Computed properties of InAg7O4 (R-3m)

InAg7O4 was built from Cu2O (Pn-3m) by replacing 87.5% of the Cu by Ag in an ordered pattern, then replacing Cu by In.

How was it computed?
VASP relaxed the cell in r2SCAN, with PBE PAW potentials (O, Ag, In_d), a 520 eV cutoff, Gaussian smearing of 0.02 eV. That geometry also served for mBJ (VASP).

Computing times, on virtual CPUs of a shared server
Method | k-points | One run
r2SCAN (VASP) | 4×4×4 | not given
r2SCAN (GPAW) | 4×4×4 | 8.2 min on 8 CPUs
mBJ (VASP) | 4×4×4 | not given
One run is the wall time to compute the 12-atom cell from scratch, at fixed geometry with those k-points, plus any analysis of its bands, orbitals and charges, which differs between methods.

The cell's proportions changed by 53% as it relaxed. A machine-learned potential finds that this structure, once disturbed, distorts and gains at least 12 meV per atom.

Where are the atoms?
The crystal is trigonal (R-3m). Its primitive cell in POSCAR format:
InAg7O4
1.0
5.1742 -0.7316 5.1742
0.7316 -5.1742 5.1742
5.1742 -5.1742 0.7316
O Ag In
4 7 1
Direct
0.7357 0.7357 0.7357
0.2404 0.2404 0.2404
0.0096 0.0096 0.0096
0.5143 0.5143 0.5143
0.625 0.125 0.625
0.125 0.625 0.125
0.625 0.625 0.125
0.125 0.125 0.625
0.625 0.625 0.625
0.125 0.625 0.625
0.625 0.125 0.125
0.125 0.125 0.125

What does the calculation predict?
Property | Method and value
Band gap (eV) | r2SCAN gives 0.62, mBJ gives 0.87
Formation energy (eV/atom) | r2SCAN gives −0.235
Volume per atom (Å³) | r2SCAN gives 18.22
Harmonic-mean electron mass (m_e) | r2SCAN gives 0.307, mBJ gives 0.446

In r2SCAN the gap is indirect; the valence edge is mainly Ag d and O p; the conduction edge is mainly In p and Ag p. In GPAW, r2SCAN gives a formation energy of −0.194 eV/atom. PBEsol in the program VASP disagrees on the band gap, giving 0.34 eV.

What is known of its stability?
At 0 K, the machine-learned potential MACE-MPA-0 finds it unstable, with imaginary vibration at the zone centre (down to 50i cm⁻¹).